Relaxed structures: TaIrSi

In TaIrSi, every Si atom was replaced by Ge or Sn. Each began in the structure of TaIrSi, and the atoms and the lattice relaxed within its symmetry.

TaIrSi (F-43m), relaxed in PBEsol (our DFT code):
{"group": "F-43m", "cell": {"a": 5.897}, "sites": [["Ir", "4c", 0.25, 0.25, 0.25], ["Si", "4b", 0, 0, 0.5], ["Ta", "4a", 0, 0, 0]]}

TaIrSi (F-43m), relaxed in rSCAN (GPAW):
{"group": "F-43m", "cell": {"a": 5.916}, "sites": [["Ir", "4c", 0.25, 0.25, 0.25], ["Si", "4b", 0, 0, 0.5], ["Ta", "4a", 0, 0, 0]]}

TaIrSi (F-43m), relaxed in rev-vdW-DF2 (CP2K):
{"group": "F-43m", "cell": {"a": 5.928}, "sites": [["Ir", "4c", 0.25, 0.25, 0.25], ["Si", "4b", 0, 0, 0.5], ["Ta", "4a", 0, 0, 0]]}

TaIrGe (F-43m), relaxed in rSCAN (GPAW):
{"group": "F-43m", "cell": {"a": 5.978}, "sites": [["Ge", "4b", 0, 0, 0.5], ["Ir", "4c", 0.25, 0.25, 0.25], ["Ta", "4a", 0, 0, 0]]}

TaIrGe (F-43m), relaxed in rev-vdW-DF2 (CP2K):
{"group": "F-43m", "cell": {"a": 6.01}, "sites": [["Ge", "4b", 0, 0, 0.5], ["Ir", "4c", 0.25, 0.25, 0.25], ["Ta", "4a", 0, 0, 0]]}

TaIrSn (F-43m), relaxed in PBEsol (our DFT code):
{"group": "F-43m", "cell": {"a": 6.166}, "sites": [["Ir", "4c", 0.25, 0.25, 0.25], ["Sn", "4b", 0, 0, 0.5], ["Ta", "4a", 0, 0, 0]]}

TaIrSn (F-43m), relaxed in rSCAN (GPAW):
{"group": "F-43m", "cell": {"a": 6.189}, "sites": [["Ir", "4c", 0.25, 0.25, 0.25], ["Sn", "4b", 0, 0, 0.5], ["Ta", "4a", 0, 0, 0]]}

TaIrSn (F-43m), relaxed in rev-vdW-DF2 (CP2K):
{"group": "F-43m", "cell": {"a": 6.232}, "sites": [["Ir", "4c", 0.25, 0.25, 0.25], ["Sn", "4b", 0, 0, 0.5], ["Ta", "4a", 0, 0, 0]]}

TaIrGe (F-43m), held on the lattice of TaIrSi, relaxed in r2SCAN (our DFT code):
{"group": "F-43m", "cell": {"a": 5.917}, "sites": [["Ge", "4b", 0, 0, 0.5], ["Ir", "4c", 0.25, 0.25, 0.25], ["Ta", "4a", 0, 0, 0]]}

TaIrGe (F-43m), held on the lattice of TaIrSi, relaxed in PBEsol (our DFT code):
{"group": "F-43m", "cell": {"a": 5.897}, "sites": [["Ge", "4b", 0, 0, 0.5], ["Ir", "4c", 0.25, 0.25, 0.25], ["Ta", "4a", 0, 0, 0]]}

TaIrGe (F-43m), held on the lattice of TaIrSi, relaxed in rSCAN (GPAW):
{"group": "F-43m", "cell": {"a": 5.916}, "sites": [["Ge", "4b", 0, 0, 0.5], ["Ir", "4c", 0.25, 0.25, 0.25], ["Ta", "4a", 0, 0, 0]]}

TaIrGe (F-43m), held on the lattice of TaIrSi, relaxed in rev-vdW-DF2 (CP2K):
{"group": "F-43m", "cell": {"a": 5.928}, "sites": [["Ge", "4b", 0, 0, 0.5], ["Ir", "4c", 0.25, 0.25, 0.25], ["Ta", "4a", 0, 0, 0]]}
